Relaxed structures: Fe5Al8

In Fe5Al8, one Fe atom in 10 (13-fold site) was replaced by Zn or Ru. All runs used one cell of 26 atoms, in which the atoms and the lattice relaxed.

Zn substituting for Fe (13-fold site) in Fe5Al8 (I-43m), 1 in 10, spin-polarized, relaxed in r2SCAN:
{"group": "Fmm2", "cell": {"a": 12.294, "b": 12.626, "c": 8.817}, "sites": [["Al", "8c", 0, 0.0992, 0.9054], ["Al", "8c", 0, 0.1998, 0.4446], ["Al", "8d", 0.1118, 0, 0.1166], ["Al", "8d", 0.185, 0, 0.5346], ["Al", "16e", 0.1207, 0.1693, 0.6844], ["Al", "16e", 0.1833, 0.1493, 0.3042], ["Fe", "4a", 0, 0, 0.6552], ["Fe", "8c", 0, 0.1661, 0.1676], ["Fe", "8d", 0.1729, 0, 0.8348], ["Fe", "16e", 0.1786, 0.1804, 0.0043], ["Zn", "4a", 0, 0, 0.3662]]}

Zn substituting for Fe (13-fold site) in Fe5Al8 (I-43m), 1 in 10, spin-polarized, relaxed in PBEsol:
{"group": "Fmm2", "cell": {"a": 12.286, "b": 12.478, "c": 8.739}, "sites": [["Al", "8c", 0, 0.0996, 0.9035], ["Al", "8c", 0, 0.1991, 0.4478], ["Al", "8d", 0.1112, 0, 0.1135], ["Al", "8d", 0.1865, 0, 0.5377], ["Al", "16e", 0.1219, 0.1696, 0.685], ["Al", "16e", 0.1834, 0.1479, 0.304], ["Fe", "4a", 0, 0, 0.6491], ["Fe", "8c", 0, 0.165, 0.1718], ["Fe", "8d", 0.1743, 0, 0.8359], ["Fe", "16e", 0.1787, 0.1822, 0.0024], ["Zn", "4a", 0, 0, 0.3651]]}

Zn substituting for Fe (13-fold site) in Fe5Al8 (I-43m), 1 in 10, spin-polarized, relaxed in HSE06 (doubtful):
{"group": "Fmm2", "cell": {"a": 12.203, "b": 13.404, "c": 9.013}, "sites": [["Al", "8c", 0, 0.0943, 0.9096], ["Al", "8c", 0, 0.2144, 0.4325], ["Al", "8d", 0.1142, 0, 0.1257], ["Al", "8d", 0.1826, 0, 0.5279], ["Al", "16e", 0.1187, 0.169, 0.6792], ["Al", "16e", 0.1826, 0.1515, 0.3078], ["Fe", "4a", 0, 0, 0.6625], ["Fe", "8c", 0, 0.1682, 0.1612], ["Fe", "8d", 0.1732, 0, 0.8277], ["Fe", "16e", 0.178, 0.179, 0.0119], ["Zn", "4a", 0, 0, 0.3728]]}

Zn substituting for Fe (13-fold site) in Fe5Al8 (I-43m), 1 in 10, spin-polarized, relaxed in HISS (doubtful):
{"group": "Fmm2", "cell": {"a": 12.192, "b": 13.568, "c": 9.024}, "sites": [["Al", "8c", 0, 0.0927, 0.9091], ["Al", "8c", 0, 0.2179, 0.4336], ["Al", "8d", 0.1157, 0, 0.1281], ["Al", "8d", 0.1816, 0, 0.523], ["Al", "16e", 0.1192, 0.1691, 0.6785], ["Al", "16e", 0.1822, 0.1532, 0.3097], ["Fe", "4a", 0, 0, 0.6584], ["Fe", "8c", 0, 0.1683, 0.1632], ["Fe", "8d", 0.1746, 0, 0.8232], ["Fe", "16e", 0.1793, 0.178, 0.0146], ["Zn", "4a", 0, 0, 0.37]]}

Ru substituting for Fe (13-fold site) in Fe5Al8 (I-43m), 1 in 10, spin-polarized, relaxed in r2SCAN:
{"group": "Fmm2", "cell": {"a": 12.373, "b": 12.484, "c": 8.882}, "sites": [["Al", "8c", 0, 0.1072, 0.8939], ["Al", "8c", 0, 0.1897, 0.4611], ["Al", "8d", 0.1048, 0, 0.104], ["Al", "8d", 0.1883, 0, 0.5392], ["Al", "16e", 0.1388, 0.1766, 0.6911], ["Al", "16e", 0.1726, 0.1328, 0.3115], ["Fe", "4a", 0, 0, 0.6541], ["Fe", "8c", 0, 0.1719, 0.1588], ["Fe", "8d", 0.1661, 0, 0.8306], ["Fe", "16e", 0.1799, 0.1787, 0.9999], ["Ru", "4a", 0, 0, 0.3607]]}

Ru substituting for Fe (13-fold site) in Fe5Al8 (I-43m), 1 in 10, spin-polarized, relaxed in PBEsol:
{"group": "Fmm2", "cell": {"a": 12.29, "b": 12.416, "c": 8.812}, "sites": [["Al", "8c", 0, 0.1062, 0.8956], ["Al", "8c", 0, 0.1913, 0.4586], ["Al", "8d", 0.1057, 0, 0.1046], ["Al", "8d", 0.1875, 0, 0.5388], ["Al", "16e", 0.1365, 0.1763, 0.6901], ["Al", "16e", 0.1739, 0.1341, 0.3108], ["Fe", "4a", 0, 0, 0.6541], ["Fe", "8c", 0, 0.1721, 0.161], ["Fe", "8d", 0.167, 0, 0.8305], ["Fe", "16e", 0.181, 0.1789, 0.0005], ["Ru", "4a", 0, 0, 0.3621]]}

Ru substituting for Fe (13-fold site) in Fe5Al8 (I-43m), 1 in 10, spin-polarized, relaxed in HSE06:
{"group": "Fmm2", "cell": {"a": 12.515, "b": 12.614, "c": 9.088}, "sites": [["Al", "8c", 0, 0.1092, 0.8941], ["Al", "8c", 0, 0.1859, 0.4617], ["Al", "8d", 0.1016, 0, 0.1046], ["Al", "8d", 0.1846, 0, 0.539], ["Al", "16e", 0.1418, 0.1788, 0.6926], ["Al", "16e", 0.1691, 0.1295, 0.311], ["Fe", "4a", 0, 0, 0.6618], ["Fe", "8c", 0, 0.1745, 0.1535], ["Fe", "8d", 0.1661, 0, 0.8315], ["Fe", "16e", 0.1794, 0.176, 0.9986], ["Ru", "4a", 0, 0, 0.361]]}

Ru substituting for Fe (13-fold site) in Fe5Al8 (I-43m), 1 in 10, spin-polarized, relaxed in HISS (doubtful):
{"group": "Fmm2", "cell": {"a": 12.449, "b": 12.719, "c": 9.278}, "sites": [["Al", "8c", 0, 0.1169, 0.8872], ["Al", "8c", 0, 0.1743, 0.4815], ["Al", "8d", 0.1041, 0, 0.106], ["Al", "8d", 0.1763, 0, 0.5323], ["Al", "16e", 0.1525, 0.1775, 0.6858], ["Al", "16e", 0.164, 0.1338, 0.3139], ["Fe", "4a", 0, 0, 0.6635], ["Fe", "8c", 0, 0.1734, 0.1547], ["Fe", "8d", 0.1663, 0, 0.835], ["Fe", "16e", 0.1758, 0.1725, 0.9974], ["Ru", "4a", 0, 0, 0.3545]]}
